Relaxed structures from a DFT study of interstitial N in CdS (P63mc)

They can include metastable forms and reference structures, such as a clean host or a free molecule. Learned potentials proposed many of the starting structures, and made any amorphous part.

A periodic cell (Cd24NS24, atomic moments summing to 0.7 μB), relaxed in r2SCAN+rVV10:
49
Lattice="8.2872 0 -6.7361 -4.1436 7.1769 -6.7361 4.1436 7.1769 6.7361" pbc="T T T"
Cd 4.172 4.812 -10.044
S 6.486 8.235 -7.689
S 2.137 8.353 -7.608
S 4.179 4.778 -7.517
Cd 4.37 9.352 -6.976
Cd 6.294 5.909 -6.716
Cd -2.056 5.977 -6.699
Cd 0.115 9.568 -6.724
Cd 6.215 13.094 -6.738
Cd 2.168 6.036 -6.636
N 4.659 9.167 -4.791
S 3.378 10.067 -4.255
S 4.162 2.434 -4.216
S 8.277 2.383 -4.199
S -2.041 5.953 -4.178
S 6.3 5.969 -4.193
S -0.054 9.614 -4.202
S 8.388 9.614 -4.16
S 6.231 13.132 -4.186
S 2.144 6.032 -4.11
Cd -2.087 8.354 -3.456
Cd 6.269 8.426 -3.496
Cd 6.201 1.185 -3.406
Cd 0.061 4.798 -3.365
Cd 0.072 12.001 -3.36
Cd 2.105 1.282 -3.31
Cd 4.238 4.812 -3.332
Cd 8.342 4.771 -3.337
Cd 1.824 8.324 -3.15
Cd 4.162 12.199 -3.113
S 6.26 8.325 -0.93
S 2.152 1.192 -0.785
S 0.071 4.719 -0.829
S 8.335 4.667 -0.811
S 4.208 4.779 -0.801
S 10.387 8.326 -0.806
S 0.044 11.957 -0.821
S 2.142 8.333 -0.69
S 4.228 11.986 -0.64
Cd 0.037 2.336 0.005
Cd 6.305 5.938 0.023
Cd 4.258 9.531 0.005
Cd 8.294 9.534 -0.028
Cd 2.111 5.91 0.052
Cd 0.074 9.591 0.058
S 4.188 9.594 2.545
S 2.116 5.978 2.578
S 6.243 6.091 2.562
Cd 2.141 8.37 3.391

A periodic cell (Cd24NS24, charge +2, atomic moments summing to 0.6 μB), relaxed in r2SCAN+rVV10:
49
Lattice="8.2872 0 -6.7361 -4.1436 7.1769 -6.7361 4.1436 7.1769 6.7361" pbc="T T T"
N 2.307 6.279 -10.708
Cd 4.21 4.883 -10.017
S 4.177 4.813 -7.527
S 2.131 8.375 -7.541
S 6.279 8.382 -7.544
Cd 4.166 2.42 -6.684
Cd 2.132 5.999 -6.699
Cd 6.261 5.999 -6.702
Cd 4.218 9.541 -6.728
Cd 0.064 9.588 -6.723
Cd -2.029 6.048 -6.645
S 5.232 13.102 -4.822
S 4.265 2.418 -4.165
S 8.447 2.421 -4.243
S 2.11 5.936 -4.179
S 6.266 6.009 -4.167
S 4.18 9.428 -4.198
S 0.126 9.588 -4.196
S 8.268 9.725 -4.214
S -2.036 6.041 -4.139
Cd 8.338 4.801 -3.47
Cd 2.198 1.259 -3.302
Cd 6.396 1.443 -3.275
Cd 0.035 4.801 -3.312
Cd 4.2 4.812 -3.313
Cd 2.093 8.267 -3.298
Cd -1.939 8.435 -3.324
Cd 6.323 8.385 -3.316
Cd 3.701 11.502 -3.015
S 8.354 4.756 -0.862
Cd 10.499 6.034 -0.943
S 10.396 8.488 -0.866
S 0.176 11.954 -0.928
S 2.15 1.211 -0.799
S 0.053 4.829 -0.782
S 4.194 4.809 -0.774
S 2.124 8.387 -0.774
S 6.275 8.399 -0.797
S 4.169 11.944 -0.674
Cd 0.086 2.424 -0.052
Cd 6.282 6.002 -0.075
Cd 0.041 9.586 -0.01
Cd 2.121 6.003 0.058
Cd 4.2 9.518 0.099
S 6.451 6.042 2.506
S 2.175 6.077 2.641
S 4.252 9.585 2.607
Cd 4.292 4.811 3.243
Cd 2.078 8.568 3.312

A periodic cell (Cd48NS48, charge +2, atomic moments summing to 0.6 μB), relaxed in r2SCAN+rVV10:
97
Lattice="0 0 13.4722 12.4308 7.1769 0 0 14.3539 0" pbc="T T T"
S 9.331 5.916 1.915
S 0.091 2.42 2.457
S 6.322 5.978 2.524
S 2.087 6.057 2.47
S 4.154 9.535 2.479
S 8.343 9.518 2.519
S 6.197 13.056 2.462
S 10.383 13.134 2.485
S 2.043 13.197 2.481
S 8.271 16.599 2.474
S 4.212 16.784 2.501
S 12.363 16.855 2.505
N 10.544 6.25 2.75
Cd 0.051 4.816 3.313
Cd 4.099 4.829 3.314
Cd 2.026 8.455 3.316
Cd 4.097 11.921 3.305
Cd 8.305 11.944 3.312
Cd 6.176 15.399 3.322
Cd 2.153 15.586 3.329
Cd 6.229 8.409 3.377
Cd 0.035 12.026 3.406
Cd 10.391 15.499 3.356
Cd 10.487 8.612 3.46
Cd 7.734 18.628 3.729
S 0.018 4.792 5.841
S 4.168 4.803 5.841
S 2.072 8.388 5.843
S 4.142 11.964 5.833
S 8.296 11.983 5.841
S 2.09 1.213 5.851
S 6.21 8.381 5.89
S 10.362 8.365 5.935
S 6.223 15.559 5.852
S 10.36 15.552 5.875
S 12.403 19.171 5.905
S 8.275 19.119 6.06
Cd 0.038 2.416 6.693
Cd 4.158 2.407 6.689
Cd 2.083 5.994 6.677
Cd 0.006 9.562 6.678
Cd 4.129 9.588 6.698
Cd 8.264 9.614 6.69
Cd 2.1 13.179 6.669
Cd 6.212 13.156 6.68
Cd 10.377 13.15 6.687
Cd 6.165 6.025 6.781
Cd 10.381 6 6.826
Cd 8.292 16.657 6.797
S 0.047 2.425 9.216
S 4.163 2.424 9.218
S 2.093 6.001 9.211
S 0.002 9.546 9.207
S 4.144 9.585 9.228
S 8.258 9.606 9.217
S 2.114 13.191 9.198
S 6.224 13.161 9.21
S 10.371 13.154 9.217
S 6.192 6.019 9.301
S 8.293 16.704 9.31
S 10.38 6.004 9.389
Cd 2.106 1.217 10.043
Cd 0.025 4.82 10.04
Cd 8.226 4.751 9.995
Cd 10.364 8.514 9.995
Cd 0.119 11.913 9.992
Cd 4.12 4.792 10.092
Cd 2.084 8.382 10.052
Cd 6.209 8.423 10.09
Cd 4.162 11.971 10.052
Cd 8.295 11.993 10.062
Cd 6.178 15.528 10.069
Cd 10.392 15.521 10.081
Cd 10.45 20.386 12.489
S 0.028 4.806 12.576
S 4.16 4.791 12.626
S 2.071 8.394 12.588
S 6.225 8.38 12.627
S 10.371 8.482 12.568
S 0.101 11.923 12.563
S 4.158 11.962 12.583
S 8.307 11.963 12.595
S 6.211 15.545 12.602
S 10.375 15.534 12.612
S 2.106 15.565 12.578
S 8.297 19.12 12.611
Cd 0.062 2.425 13.388
Cd 2.084 6.007 13.4
Cd 6.212 5.998 13.412
Cd 4.136 9.58 13.415
Cd 6.232 13.15 13.4
Cd 10.382 13.136 13.424
Cd 2.127 13.195 13.414
Cd 8.296 16.698 13.396
Cd 12.428 16.719 13.441
Cd 4.162 16.753 13.44
Cd 8.265 9.597 13.456

A periodic cell (Cd24NS24, charge +2, atomic moments summing to 0.6 μB), relaxed in r2SCAN+rVV10:
49
Lattice="8.2872 0 -6.7361 -4.1436 7.1769 -6.7361 4.1436 7.1769 6.7361" pbc="T T T"
Cd 6.131 8.336 -10.138
Cd 4.088 4.779 -10.04
S 6.216 8.257 -7.61
S 4.024 4.715 -7.489
S 2.016 8.479 -7.397
Cd 4.292 9.662 -6.876
Cd 2.021 6.024 -6.763
Cd 6.096 5.906 -6.685
Cd 8.233 9.441 -6.738
Cd 6.218 13.124 -6.662
Cd 8.176 2.348 -6.622
Cd 1.979 8.753 -4.576
S -0.24 9.725 -4.29
S 4.257 9.683 -4.296
S 6.173 6.005 -4.168
S 8.279 9.595 -4.225
S 4.061 2.427 -4.107
S 8.217 2.445 -4.096
S -2.122 5.95 -4.147
S 6.218 13.239 -4.122
S 2.033 6.202 -4.025
Cd 4.119 4.827 -3.355
Cd 6.239 8.382 -3.377
Cd 4.141 12.039 -3.378
Cd 1.999 1.2 -3.304
Cd 6.154 1.26 -3.282
Cd 8.239 4.841 -3.302
Cd -0.036 4.88 -3.262
Cd 10.309 8.471 -3.279
S 2.59 7.873 -1.935
S 1.912 1.127 -0.789
S -0.104 4.733 -0.754
S 4.025 4.873 -0.822
S 8.235 4.875 -0.784
S 6.157 8.331 -0.835
S 10.294 8.335 -0.768
S -0.037 11.836 -0.771
S 4.072 12.021 -0.816
N 1.691 7.962 -0.717
Cd 3.894 2.475 -0.136
Cd 6.125 5.95 0.079
Cd 8.244 9.489 0.092
Cd 1.961 13.111 0.079
Cd 4.528 9.834 0.213
Cd 1.919 5.742 0.265
S 6.177 6.002 2.592
S 4.108 9.659 2.623
S 2.034 6.073 2.692
Cd 4.117 4.859 3.458

A periodic cell (Cd48NS48, charge +2, atomic moments summing to 0.6 μB), relaxed in r2SCAN+rVV10:
97
Lattice="0 0 13.4722 12.4308 7.1769 0 0 14.3539 0" pbc="T T T"
Cd 1.974 5.679 0.241
Cd 4.585 9.807 0.202
S 10.35 5.989 2.445
S 8.292 9.564 2.446
S 6.226 13.159 2.443
S 4.127 2.4 2.504
S 6.213 5.952 2.508
S 0.028 9.541 2.465
S 12.424 9.585 2.502
S 10.367 13.121 2.494
S 2.07 13.164 2.466
S 8.281 16.755 2.461
S 4.151 9.563 2.608
S 2.073 5.993 2.686
Cd 10.336 15.527 3.243
Cd 12.418 19.15 3.238
Cd 2.05 1.198 3.328
Cd 6.289 8.33 3.32
Cd 10.354 8.369 3.309
Cd 8.277 11.949 3.31
Cd 4.151 12.03 3.315
Cd 6.214 15.552 3.298
Cd 8.31 19.134 3.32
Cd 4.182 4.756 3.405
Cd 2.048 8.403 3.428
Cd 12.394 11.935 3.418
S 6.304 8.319 5.839
S 10.37 8.401 5.838
S 8.269 11.954 5.84
S 4.156 12.058 5.836
S 10.284 15.499 5.775
S 6.2 15.584 5.834
S 12.421 19.222 5.772
S 2.063 1.213 5.857
S 4.158 4.803 5.944
S 8.319 19.142 5.851
S 0.01 4.804 5.952
S 2.061 8.469 6.029
Cd 4.34 9.674 6.523
Cd 12.21 16.866 6.539
Cd 0.001 2.38 6.707
Cd 2.091 5.989 6.679
Cd 6.27 5.953 6.728
Cd 10.357 6.02 6.681
Cd 8.322 9.583 6.701
Cd 10.319 13.144 6.692
Cd 2.055 13.182 6.687
Cd 6.248 13.216 6.686
Cd 4.133 16.734 6.706
Cd 8.27 16.751 6.666
Cd 2.01 8.714 8.831
S 4.284 9.651 9.107
S 12.22 16.859 9.116
S 0.029 2.449 9.243
S 4.101 2.427 9.239
S 10.36 6.038 9.211
S 8.294 9.583 9.232
S 10.351 13.134 9.225
S 2.067 13.166 9.223
S 6.236 13.213 9.218
S 8.274 16.766 9.199
S 6.219 5.966 9.259
S 2.092 6.179 9.424
Cd 6.264 8.346 10.041
Cd 10.387 8.424 10.044
Cd 4.171 12.02 10.004
Cd 6.193 15.609 10.032
Cd 8.327 19.143 10.036
Cd 2.056 1.197 10.08
Cd 4.167 4.78 10.105
Cd 8.266 11.967 10.066
Cd 12.425 12.002 10.091
Cd 10.281 15.499 10.053
Cd 12.412 19.208 10.065
S 2.619 7.858 11.526
S 4.072 4.779 12.649
S 6.194 8.292 12.589
S 10.387 8.28 12.571
S 0.04 11.807 12.588
S 4.105 11.941 12.557
S 8.233 11.88 12.592
S 12.381 11.913 12.622
S 2.057 15.52 12.606
S 10.339 15.461 12.581
S 6.199 15.561 12.57
S 8.277 19.117 12.571
N 1.724 7.937 12.737
Cd 8.331 9.472 13.386
Cd 12.406 9.504 13.445
Cd 2.031 13.139 13.422
Cd 10.285 13.072 13.443
Cd 6.197 13.177 13.379
Cd 12.394 16.604 13.417
Cd 4.129 16.714 13.444
Cd 8.288 16.734 13.403
Cd 10.392 20.229 13.392
Cd 6.197 5.887 13.462

A periodic cell (Cd24NS24, charge +2, atomic moments summing to 0.6 μB), relaxed in r2SCAN+rVV10:
49
Lattice="8.2872 0 -6.7361 -4.1436 7.1769 -6.7361 4.1436 7.1769 6.7361" pbc="T T T"
Cd 4.085 4.87 -9.99
Cd 6.185 8.452 -10.012
S 1.958 8.459 -7.542
S 6.177 8.485 -7.493
S 4.102 4.9 -7.375
Cd 1.826 6.059 -6.856
Cd 6.392 6.092 -6.875
Cd 8.166 2.309 -6.666
Cd 4.085 2.444 -6.739
Cd -2.171 5.933 -6.584
Cd 4.052 9.538 -6.637
Cd 8.309 9.533 -6.625
Cd 6.179 13.056 -6.623
Cd -0.136 9.317 -6.442
Cd 4.083 5.203 -4.564
S 1.848 6.142 -4.266
S 6.366 6.111 -4.289
S 8.254 2.417 -4.148
S -2.128 6.051 -4.059
S 4.115 9.58 -4.127
S 8.306 9.67 -4.089
S 6.126 13.193 -4.087
S 4.118 2.654 -3.999
S -0.019 9.684 -4.021
Cd -0.073 4.749 -3.382
Cd 8.327 4.794 -3.357
Cd 6.232 8.454 -3.362
Cd 6.191 1.243 -3.345
Cd 2.061 1.293 -3.25
Cd 10.31 8.373 -3.266
Cd 2.049 8.453 -3.254
Cd 4.073 11.95 -3.281
S 4.707 4.334 -1.857
S 0.016 4.664 -0.851
S 8.229 4.735 -0.821
S 6.141 8.425 -0.804
S 3.989 11.878 -0.764
S 1.979 1.139 -0.736
N 3.787 4.409 -0.672
S 2.039 8.239 -0.748
S 10.227 8.291 -0.717
S -0.05 11.919 -0.742
Cd 2.029 5.856 0.037
Cd 4.036 9.507 0.109
Cd 6.567 6.22 0.202
S 2.077 6.016 2.545
S 6.194 6.069 2.624
S 4.102 9.534 2.618
Cd 4.113 4.906 3.485

A periodic cell (Cd24NS24, charge +1, atomic moments summing to 1.3 μB), relaxed in r2SCAN+rVV10:
49
Lattice="8.2872 0 -6.7361 -4.1436 7.1769 -6.7361 4.1436 7.1769 6.7361" pbc="T T T"
N 2.626 6.296 -10.414
Cd 4.354 4.832 -9.914
Cd 2.206 8.513 -9.943
S 2.069 8.397 -7.455
S 6.213 8.405 -7.522
S 4.166 4.788 -7.432
Cd -2.072 6.039 -6.676
Cd 2.083 5.998 -6.706
Cd 6.232 6.033 -6.659
Cd 4.158 9.579 -6.668
Cd 8.273 9.604 -6.702
Cd 4.145 2.384 -6.637
S 5.74 12.783 -4.645
S 8.358 2.407 -4.22
S 2.09 5.932 -4.175
S -1.995 6.041 -4.158
S 0.045 9.578 -4.158
S 8.253 9.701 -4.168
S 4.225 2.336 -4.117
S 6.183 6.043 -4.138
S 4.112 9.482 -4.143
Cd 8.227 4.788 -3.428
Cd 10.33 8.479 -3.408
Cd 2.102 1.215 -3.318
Cd 0.032 4.784 -3.306
Cd 4.157 4.752 -3.333
Cd 2.043 8.278 -3.299
Cd -2.023 8.421 -3.313
Cd 6.254 8.425 -3.289
Cd 3.707 11.732 -3.18
S 8.211 4.751 -0.876
S 10.358 8.463 -0.85
S 0.062 11.976 -0.852
S 2.088 1.221 -0.798
S -0.008 4.829 -0.778
S 4.114 4.808 -0.797
S 2.061 8.405 -0.768
S 6.221 8.413 -0.767
S 4.134 11.982 -0.761
Cd 10.346 6.008 -0.581
Cd 0.026 2.427 -0.016
Cd 6.189 6.01 -0.022
Cd 4.132 2.436 0.051
Cd 2.065 6.014 0.056
Cd 4.139 9.579 0.062
S 6.147 6.027 2.519
S 2.029 6.043 2.606
S 4.177 9.584 2.585
Cd 4.099 4.794 3.332

A periodic cell (Cd24NS24, charge +3), relaxed in HSE06:
49
Lattice="8.2872 0 -6.7361 -4.1436 7.1769 -6.7361 4.1436 7.1769 6.7361" pbc="T T T"
Cd 4.095 4.872 -10.088
Cd 2.124 8.363 -10.104
Cd 6.163 8.432 -9.924
S 1.937 8.554 -7.547
S 4.095 4.92 -7.377
S 6.154 8.451 -7.418
Cd 1.825 6.103 -6.872
Cd 6.409 6.076 -6.766
Cd 6.168 13.099 -6.659
Cd 8.169 2.407 -6.616
Cd 8.283 9.541 -6.589
Cd 4.064 9.603 -6.614
Cd -0.176 9.005 -6.276
Cd 4.003 5.053 -4.674
S 1.86 6.163 -4.307
S 6.241 6.003 -4.193
S 8.268 2.437 -4.107
S -2.124 6.057 -4.061
S 4.077 9.615 -4.119
S 6.123 13.189 -4.112
S -0.029 9.634 -3.954
S 8.28 9.611 -4.02
S 4.117 2.738 -3.54
Cd -0.052 4.8 -3.366
Cd 6.139 8.39 -3.429
Cd 8.332 4.826 -3.342
Cd 4.064 11.97 -3.268
Cd 2.071 8.432 -3.202
Cd 1.956 1.266 -3.147
S 4.865 3.94 -1.839
N 3.893 4.617 -0.989
S 6.1 8.418 -0.852
S 0.031 4.724 -0.84
S 8.214 4.79 -0.803
S 10.322 8.323 -0.781
S 3.983 11.957 -0.766
S 1.924 1.139 -0.662
S 2.053 8.301 -0.703
Cd 8.244 9.616 -0.684
S -0.083 11.907 -0.742
Cd 2.068 5.893 -0.009
Cd 4.063 9.591 0.09
Cd 1.915 13.09 0.154
Cd 6.598 6.293 0.256
S 2.092 5.983 2.511
S 4.14 9.6 2.597
S 6.201 6.105 2.661
Cd 2.105 8.35 3.383
Cd 4.124 4.885 3.479

A periodic cell (Cd24NS24, charge +2, net moment 1 μB), relaxed in HSE06:
49
Lattice="8.2872 0 -6.7361 -4.1436 7.1769 -6.7361 4.1436 7.1769 6.7361" pbc="T T T"
Cd 2.016 8.225 -10.069
S 4.147 4.769 -7.555
S 1.989 8.356 -7.575
S 6.145 8.421 -7.57
Cd 7.725 2.648 -7.346
Cd 8.245 9.573 -6.765
Cd 2.085 5.962 -6.745
Cd 6.16 6.055 -6.72
Cd 4.053 9.549 -6.706
Cd 6.188 13.088 -6.73
Cd 0.06 9.598 -6.535
N -2.973 8.907 -4.912
S 7.993 2.508 -4.673
S 4.244 2.369 -4.289
S 6.272 5.947 -4.198
S 2.201 5.986 -4.227
S 8.28 9.526 -4.239
S 4.249 9.558 -4.192
S 6.299 13.096 -4.213
S -1.985 5.819 -4.109
S 0.233 9.542 -4.061
Cd 0.184 4.775 -3.456
Cd 4.211 4.737 -3.406
Cd 8.359 4.832 -3.368
Cd 4.229 11.926 -3.353
Cd 2.286 8.323 -3.266
Cd 6.268 8.325 -3.323
Cd 0.094 11.944 -3.312
Cd 8.336 11.869 -3.332
Cd -1.654 8.132 -3.226
S 10.127 8.211 -1.049
S 4.116 4.67 -0.88
S 8.275 4.724 -0.874
S -0.037 4.987 -0.947
S 6.107 8.335 -0.77
S 2.054 8.35 -0.759
S 0.01 11.989 -0.809
S 4.104 12.031 -0.819
Cd 6.181 5.883 -0.09
Cd 8.216 9.547 -0.11
Cd 2.121 5.931 -0.037
Cd 4.064 9.64 0.005
S 1.631 1.447 0.229
Cd 2.035 13.064 0.158
S 2.166 5.833 2.475
S 6.293 5.878 2.474
Cd 6.276 8.309 2.634
S 4.156 9.524 2.592
Cd 2.021 8.236 3.149

A periodic cell (Cd24NS24, charge +1, net moment 2 μB), relaxed in HSE06:
49
Lattice="8.2872 0 -6.7361 -4.1436 7.1769 -6.7361 4.1436 7.1769 6.7361" pbc="T T T"
Cd 4.085 4.801 -10.051
Cd 2.168 8.394 -10.039
Cd 6.201 8.401 -10.044
S 4.11 4.766 -7.523
S 2.044 8.348 -7.506
S 6.18 8.347 -7.515
Cd 4.125 2.399 -6.669
Cd 8.266 2.393 -6.701
Cd 2.043 5.95 -6.703
Cd 6.157 5.97 -6.662
Cd 4.115 9.545 -6.685
Cd -0.011 9.561 -6.674
Cd 8.244 9.574 -6.747
Cd 6.181 13.128 -6.685
S 8.322 2.436 -4.171
S 1.986 5.888 -4.168
S -2.15 6.016 -4.155
S -0.028 9.59 -4.152
S 8.244 9.616 -4.212
S 6.19 13.189 -4.158
S 4.232 2.403 -4.142
S 6.18 5.928 -4.14
S 4.114 9.502 -4.134
Cd 1.997 8.298 -3.412
Cd 6.239 8.322 -3.423
Cd 4.162 11.918 -3.405
Cd 4.088 4.787 -3.289
Cd 8.309 4.814 -3.332
Cd -0.022 11.978 -3.318
Cd 2.492 0.934 -3.173
Cd -0.136 4.947 -3.175
Cd 10.172 8.412 -3.205
S 1.992 8.329 -0.857
S 6.27 8.33 -0.87
S 4.097 12 -0.855
S 2.057 1.173 -0.76
S 8.277 4.75 -0.796
S 4.102 4.772 -0.768
S -0.034 11.962 -0.797
S -0.019 4.803 -0.698
S 10.337 8.361 -0.723
Cd 4.116 9.543 -0.586
Cd 6.2 5.945 -0.02
Cd 2.074 5.987 0.095
Cd 2.02 13.123 0.061
S 4.707 9.349 2.094
S 6.219 5.905 2.524
S 2.086 6.078 2.616
N 3.596 9.892 3.058

A periodic cell (Cd24NS24, net moment 1 μB), relaxed in HSE06:
49
Lattice="8.2872 0 -6.7361 -4.1436 7.1769 -6.7361 4.1436 7.1769 6.7361" pbc="T T T"
Cd 4.466 4.563 -9.977
S 2.107 8.499 -7.72
S 6.259 8.388 -7.608
S 4.274 4.777 -7.488
Cd 2.079 6.036 -7.141
Cd 4.182 9.589 -6.812
Cd 4.168 2.385 -6.724
Cd 6.331 6.017 -6.722
S 2.084 5.99 -4.47
N 6.29 13.886 -4.549
S 8.452 2.557 -4.273
S 4.148 9.43 -4.281
S 8.376 9.489 -4.267
S 0.053 9.6 -4.254
S 4.118 2.482 -4.215
S -2.041 6.007 -4.209
S 6.293 5.996 -4.194
Cd 6.317 1.491 -3.533
Cd 0.096 4.816 -3.493
Cd 4.122 4.896 -3.474
Cd 2.052 8.271 -3.454
Cd 2.145 1.177 -3.363
Cd -2.017 8.408 -3.403
Cd 6.273 8.394 -3.389
Cd 0.028 11.971 -3.365
S 6.222 12.753 -3.356
Cd 8.384 4.889 -3.313
Cd 3.887 11.684 -3.296
S 0.068 4.844 -0.945
S 4.165 4.829 -0.922
S 2.093 8.377 -0.916
S 6.253 8.383 -0.859
S 10.415 8.473 -0.871
S 2.116 1.197 -0.839
S 8.371 4.846 -0.781
S 4.062 11.893 -0.786
S -0.039 12 -0.825
Cd 4.185 2.44 -0.064
Cd 0.072 2.477 -0.071
Cd 6.234 5.978 -0.055
Cd 0.042 9.592 -0.07
Cd 2.112 6.005 -0.039
Cd 4.162 9.508 0.01
Cd 2.037 13.166 -0.003
Cd 10.391 6.118 0.077
S 2.153 6.008 2.487
S 6.245 5.974 2.499
S 4.22 9.561 2.53
Cd 2.173 8.36 3.354

A periodic cell (Cd24NS24, charge -1), relaxed in HSE06:
49
Lattice="8.2872 0 -6.7361 -4.1436 7.1769 -6.7361 4.1436 7.1769 6.7361" pbc="T T T"
Cd 4.037 4.976 -10.016
N 5.704 6.348 -9.892
Cd 5.935 8.535 -9.933
Cd 6.174 6.053 -7.613
S 4.004 4.731 -7.46
S 1.989 8.384 -7.547
S 6.176 8.594 -7.394
Cd 8.214 2.376 -6.735
Cd 2.019 6.007 -6.659
Cd 4.018 9.622 -6.668
Cd 8.298 9.663 -6.634
S 6.254 6.082 -4.5
S -1.38 6.017 -4.349
S 4.079 2.414 -4.178
S 8.115 2.51 -4.22
S 2.228 6 -4.153
S -0.174 9.58 -4.159
S 6.09 13.199 -4.249
S 4.02 9.549 -4.143
S 8.278 9.737 -4.119
Cd 4.358 4.857 -3.454
Cd 6.199 8.37 -3.496
Cd 6.134 1.205 -3.356
Cd 0.336 4.522 -3.372
Cd 8.176 4.926 -3.442
Cd 1.888 8.362 -3.355
Cd 10.306 8.429 -3.389
Cd 4.106 11.929 -3.363
S 0.055 4.732 -0.884
S 4.127 4.764 -0.88
S 8.208 4.804 -0.888
S 6.181 8.33 -0.921
S 10.291 8.379 -0.851
S 2.001 1.179 -0.819
S 2 8.393 -0.811
S 4.145 11.947 -0.844
S -0.037 12.025 -0.82
Cd 4.135 9.544 -0.077
Cd 4.048 2.391 0.042
Cd 2.071 5.985 -0.02
Cd 6.154 5.982 -0.002
Cd 10.273 5.983 -0.043
Cd 8.207 9.531 0.02
Cd 2.056 13.117 0.019
S 6.175 5.926 2.529
S 2.045 6.026 2.522
S 4.181 9.395 2.461
Cd 4.08 4.784 3.375
Cd 6.236 8.289 3.403

A periodic cell (Cd24NS24, charge -3), relaxed in HSE06:
49
Lattice="8.2872 0 -6.7361 -4.1436 7.1769 -6.7361 4.1436 7.1769 6.7361" pbc="T T T"
N 4.133 7.167 -11.848
Cd 4.141 5.218 -10.416
Cd 2.448 8.165 -10.41
Cd 5.858 8.163 -10.403
S 4.119 4.85 -7.704
S 6.163 8.313 -7.694
S 2.145 8.355 -7.705
Cd 1.981 5.946 -6.881
Cd 6.279 5.914 -6.868
Cd 4.161 9.651 -6.866
Cd 4.12 2.488 -6.828
Cd 0.096 9.531 -6.832
Cd 8.208 9.503 -6.828
Cd 8.303 1.971 -6.38
Cd -2.443 6.165 -6.375
Cd 6.547 13.372 -6.361
S 4.316 2.327 -4.289
S 2.222 5.864 -4.279
S 6.273 6.156 -4.267
S -0.134 9.467 -4.292
S 3.978 9.512 -4.268
S 8.272 9.756 -4.288
S 8.312 2.876 -3.95
S -1.646 5.752 -3.944
S 5.784 12.921 -3.923
Cd 4.347 4.727 -3.462
Cd 1.927 8.242 -3.463
Cd 6.186 8.569 -3.46
Cd 0.351 4.56 -3.166
Cd 8.352 5.197 -3.164
Cd 3.754 11.784 -3.157
S 2.169 1.21 -0.921
S 4.215 4.79 -0.902
S 2.035 8.3 -0.902
S 6.166 8.428 -0.898
S 10.285 8.438 -0.92
S -0.044 11.868 -0.921
S 0.077 4.54 -0.667
S 8.454 4.968 -0.665
S 3.884 12.004 -0.658
Cd 2.075 5.902 -0.021
Cd 6.274 6.017 -0.023
Cd 4.069 9.589 -0.019
S 6.035 5.913 2.493
S 2.111 6.188 2.49
S 4.303 9.464 2.496
Cd 3.962 4.676 3.32
Cd 6.409 8.273 3.318
Cd 2.077 8.601 3.324

A periodic cell (Cd24NS24, charge -2, net moment 1 μB), relaxed in HSE06:
49
Lattice="8.2872 0 -6.7361 -4.1436 7.1769 -6.7361 4.1436 7.1769 6.7361" pbc="T T T"
N 4.232 7.164 -11.849
Cd 5.918 8.228 -10.352
Cd 4.117 5.111 -10.319
Cd 2.36 8.224 -10.275
S 4.124 4.825 -7.676
S 6.177 8.326 -7.694
S 2.152 8.359 -7.645
Cd 4.149 2.456 -6.801
Cd 2.005 5.947 -6.841
Cd 6.258 5.935 -6.841
Cd 8.233 9.487 -6.793
Cd 0.098 9.558 -6.816
Cd 4.181 9.652 -6.83
Cd 8.373 2.047 -6.465
Cd -2.339 6.123 -6.524
Cd 6.584 13.326 -6.405
S 4.278 2.352 -4.264
S 2.155 5.898 -4.259
S 6.222 6.142 -4.261
S -0.13 9.487 -4.281
S 8.28 9.707 -4.252
S 4.009 9.539 -4.249
S -1.773 5.786 -4.057
S 8.245 2.801 -4.026
S 5.85 13.002 -3.975
Cd 4.272 4.749 -3.444
Cd 1.946 8.286 -3.446
Cd 6.185 8.542 -3.427
Cd 0.252 4.59 -3.234
Cd 8.277 5.134 -3.192
Cd 3.803 11.836 -3.209
S 2.191 1.21 -0.936
S 4.204 4.798 -0.89
S 2.045 8.303 -0.894
S 6.195 8.416 -0.876
S 10.349 8.41 -0.859
S -0.008 11.853 -0.914
S 0.043 4.59 -0.733
S 8.453 4.941 -0.696
S 3.956 11.984 -0.708
Cd 2.062 5.905 -0.032
Cd 6.28 6.002 -0.027
Cd 4.085 9.569 -0.03
S 6.043 5.931 2.493
S 2.06 6.124 2.494
S 4.247 9.473 2.494
Cd 3.973 4.7 3.318
Cd 6.362 8.306 3.292
Cd 2.074 8.515 3.358

A periodic cell (Cd24NS24, charge +3), relaxed in DD-RSH-CAM:
49
Lattice="8.2872 0 -6.7361 -4.1436 7.1769 -6.7361 4.1436 7.1769 6.7361" pbc="T T T"
Cd 4.093 4.879 -10.083
Cd 2.124 8.364 -10.106
Cd 6.168 8.438 -9.917
S 1.941 8.552 -7.553
S 4.101 4.923 -7.374
S 6.157 8.452 -7.408
Cd 1.824 6.105 -6.888
Cd 6.417 6.072 -6.764
Cd 6.161 13.089 -6.658
Cd 8.169 2.405 -6.617
Cd 8.286 9.537 -6.574
Cd 4.064 9.603 -6.617
Cd -0.165 9.027 -6.28
Cd 3.995 5.069 -4.685
S 1.846 6.175 -4.318
S 6.242 5.999 -4.191
S 8.271 2.437 -4.106
S -2.126 6.063 -4.055
S 4.071 9.612 -4.121
S 6.116 13.189 -4.109
S -0.028 9.644 -3.95
S 8.284 9.61 -3.998
S 4.116 2.768 -3.502
Cd -0.054 4.802 -3.369
Cd 6.134 8.387 -3.432
Cd 8.335 4.827 -3.344
Cd 4.057 11.966 -3.27
Cd 2.066 8.434 -3.195
Cd 1.952 1.265 -3.138
S 4.877 3.935 -1.852
N 3.914 4.608 -1.01
S 6.091 8.413 -0.857
S 0.042 4.72 -0.843
S 8.206 4.789 -0.805
S 10.324 8.314 -0.776
S 3.976 11.956 -0.768
S 1.928 1.141 -0.655
S 2.052 8.293 -0.694
Cd 8.242 9.612 -0.718
S -0.084 11.9 -0.734
Cd 2.086 5.881 -0.017
Cd 4.06 9.592 0.087
Cd 6.564 6.274 0.245
Cd 1.912 13.092 0.158
S 2.096 5.979 2.504
S 4.144 9.6 2.595
S 6.198 6.109 2.662
Cd 2.113 8.343 3.384
Cd 4.126 4.889 3.488
